Relaxed structures: GeSe2

In GeSe2, a fraction x of the Ge atoms was replaced by Si. Every composition used one cell of 12 atoms with 4 of these sites, and the atoms and the lattice relaxed.

GeSe2 (Fdd2), relaxed in r2SCAN (VASP):
{"group": "Fdd2", "cell": {"a": 8.411, "b": 8.42, "c": 9.54}, "sites": [["Ge", "8a", 0, 0, 0.2498], ["Se", "16b", 0.0064, 0.2564, 0.6251]]}

GeSe2 (Fdd2), relaxed in PBEsol (GPAW):
{"group": "Fdd2", "cell": {"a": 8.159, "b": 8.167, "c": 9.622}, "sites": [["Ge", "8a", 0, 0, 0.25], ["Se", "16b", 0.0014, 0.2512, 0.125]]}

GeSe2 (Fdd2), relaxed in GAM (VASP):
{"group": "Fdd2", "cell": {"a": 8.638, "b": 8.64, "c": 9.819}, "sites": [["Ge", "8a", 0, 0, 0.2503], ["Se", "16b", 0.0104, 0.2609, 0.6248]]}

SiSe2 (I-42d), relaxed in r2SCAN (VASP):
{"group": "I-42d", "cell": {"a": 5.888, "c": 9.151}, "sites": [["Se", "8d", 0.2256, 0.25, 0.125], ["Si", "4a", 0, 0, 0]]}
